Relaxed structures: KMgF3

In KMgF3, a fraction x of the Mg atoms was replaced by Cd. Every composition used one cell of 15 atoms with 3 of these sites, and the atoms and the lattice relaxed.

K3Mg2CdF9 (P-3m1), relaxed in PBEsol (GPAW):
{"group": "P-3m1", "cell": {"a": 5.805, "c": 7.164}, "sites": [["Cd", "1b", 0, 0, 0.5], ["F", "3e", 0, 0.5, 0], ["F", "6i", 0.1749, 0.3498, 0.3179], ["K", "1a", 0, 0, 0], ["K", "2d", "1/3", "2/3", 0.6675], ["Mg", "2d", "1/3", "2/3", 0.1535]]}

K3MgCd2F9 (P-3m1), unstable to distortion according to a learned potential, relaxed in PBEsol (GPAW):
{"group": "P-3m1", "cell": {"a": 5.996, "c": 7.363}, "sites": [["Cd", "2d", "1/3", "2/3", 0.6823], ["F", "3f", 0, 0.5, 0.5], ["F", "6i", 0.1567, 0.3134, 0.8454], ["K", "1b", 0, 0, 0.5], ["K", "2d", "1/3", "2/3", 0.1724], ["Mg", "1a", 0, 0, 0]]}

KCdF3 (Pm-3m), relaxed in r2SCAN (VASP):
{"group": "Pm-3m", "cell": {"a": 4.399}, "sites": [["Cd", "1b", 0.5, 0.5, 0.5], ["F", "3c", 0, 0.5, 0.5], ["K", "1a", 0, 0, 0]]}
